Relaxed structures: HfTaO4

Films of HfTaO4 with (11-20) faces were cut to different thicknesses. Each has the bulk's composition, and bare surfaces. Indices refer to the conventional cell of the ordered crystal (R-3m). On the cubic axes of the simpler crystal in which Ta and Hf aren't told apart, (11-20) is of the type {110}. The in-plane lattice was held at the bulk's, and all atoms relaxed.

The (11-20) surface of HfTaO4 (R-3m), 3.5 Å film, relaxed in PBE (Quantum ESPRESSO):
12
Lattice="6.2246 -0.0004 0 -2.0201 5.8008 0 0 0 14.7739" pbc="T T F"
O 3.158 2.051 6.352
O 1.046 3.75 6.352
O 5.081 0.7 6.489
O -0.876 5.1 6.489
Hf -1.01 2.9 6.825
Ta 3.112 0 6.986
Ta 2.102 2.9 7.788
Hf 0 0 7.948
O 0.134 2.2 8.285
O 4.071 3.6 8.285
O 2.056 0.849 8.422
O 2.148 4.951 8.422

The (11-20) surface of HfTaO4 (R-3m), 5.3 Å film, relaxed in PBE (Quantum ESPRESSO):
18
Lattice="6.2246 -0.0004 0 -2.0201 5.8008 0 0 0 16.5478" pbc="T T F"
O 5.093 0.745 6.538
O -0.889 5.056 6.538
O 3.126 2.136 6.6
O 1.079 3.664 6.6
Hf -1.01 2.9 6.668
Ta 3.112 0 6.957
Hf 0 0 8.274
O 1.833 0.916 8.274
O 0.012 2.225 8.274
Ta 2.102 2.9 8.274
O 4.192 3.576 8.274
O 2.372 4.885 8.274
Ta 3.112 0 9.591
O 3.126 2.136 9.948
Hf -1.01 2.9 9.879
O 1.079 3.664 9.948
O 5.093 0.745 10.01
O -0.889 5.056 10.01

The (11-20) surface of HfTaO4 (R-3m), 7.1 Å film, relaxed in PBE (Quantum ESPRESSO):
24
Lattice="6.2246 -0.0004 0 -2.0201 5.8008 0 0 0 18.3217" pbc="T T F"
O 3.186 2.108 6.341
O 1.018 3.692 6.341
O 5.102 0.721 6.437
O -0.898 5.08 6.437
Hf -1.01 2.9 6.714
Ta 3.112 0 6.776
Ta 2.102 2.9 7.839
Hf 0 0 7.988
O 2.104 0.777 8.291
O 0.085 2.193 8.258
O 4.12 3.607 8.258
O 2.1 5.023 8.291
O 3.11 2.123 10.031
O 1.094 3.677 10.031
O 5.13 0.707 10.064
O -0.925 5.094 10.064
Hf -1.01 2.9 10.333
Ta 3.112 0 10.483
Ta 2.102 2.9 11.546
Hf 0 0 11.608
O 0.112 2.179 11.885
O 4.092 3.621 11.885
O 2.028 0.792 11.98
O 2.176 5.008 11.98
